Crystal record: Ba3SrPb2O6 (P-3m1)

This crystal was modelled from Ba3SrSn2O6 (P-3m1) by replacing Sn by Pb.

The geometry is from HSE06 (our DFT code, 420 eV cutoff) under symmetry constraints. Single-point runs followed with the hybrid DD-RSH-CAM+SOC (our DFT code). Values from r2SCAN (our DFT code) and the machine-learned potential SevenNet-0 follow a separate relaxation.

Computing times, on virtual CPUs of a shared AMD EPYC server
Method | k-points | One run
HSE06 (our DFT code) | 5×5×4 | 43 s on 4 CPUs
HSE06 (VASP) | 3×3×2 | not given
r2SCAN (our DFT code) | 5×5×4 | 40 s on 1 CPU
r2SCAN+rVV10 (our DFT code) | 5×5×4 | 28 s on 4 CPUs
DD-RSH-CAM+SOC (our DFT code) | 3×3×2 | 4.3 min on 2 CPUs
SevenNet-0 | n/a | under 1 s on 1 CPU
One run is the wall time to compute the 12-atom cell from scratch, at fixed geometry with those k-points, plus any analysis of its bands, orbitals and charges, which differs between methods. One run of DD-RSH-CAM+SOC (our DFT code) leaves out the run for its permittivity. Semilocal runs correct the energies, forces and stresses of HSE06 (VASP) for a coarse k-mesh, and a single run's time leaves them out.

A machine-learned potential finds that this structure, once disturbed, distorts and gains at least 44 meV per atom. DD-RSH-CAM is a range-separated dielectric-dependent hybrid on PBE, with full exact exchange at short range and a share 1/ε∞ at long range. Its range is here the published mean, and isn't fitted. By the cell's electronic permittivity in r2SCAN, 1/ε∞ is 23.0%.

The crystal is trigonal (P-3m1). Its primitive cell in fractional coordinates:
a, b, c = 6.382, 6.382, 7.004 Å; α, β, γ = 90°, 90°, 120°
O 0.1756 0.8244 0.7062
O 0.8244 0.1756 0.2938
O 0.1756 0.3511 0.7062
O 0.8244 0.6489 0.2938
O 0.6489 0.8244 0.7062
O 0.3511 0.1756 0.2938
Sr 0 0 0.5
Pb 0.3333 0.6667 0.8823
Pb 0.6667 0.3333 0.1177
Ba 0 0 0
Ba 0.3333 0.6667 0.4034
Ba 0.6667 0.3333 0.5966

Sr has 6 O at 2.42 Å; Pb has 3 O at 2.14 Å.

Property | Method and value
Band gap (eV) | HSE06 gives 3.34, r2SCAN gives 2.80, DD-RSH-CAM+SOC gives 4.05
Formation energy (eV/atom) | HSE06 gives −2.105, r2SCAN gives −2.318, SevenNet-0 gives −2.120
Volume per atom (Å³) | HSE06 gives 20.59, r2SCAN gives 20.59, SevenNet-0 gives 21.31
Harmonic-mean electron mass (m_e) | r2SCAN gives 0.565
Highest TO phonon at Γ (cm⁻¹) | SevenNet-0 gives 587

In HSE06 the gap is indirect; the valence edge is mainly O p and Pb p.

At 0 K, PBEsol in our DFT code finds it unstable, with imaginary vibration at the zone centre (down to 132i cm⁻¹).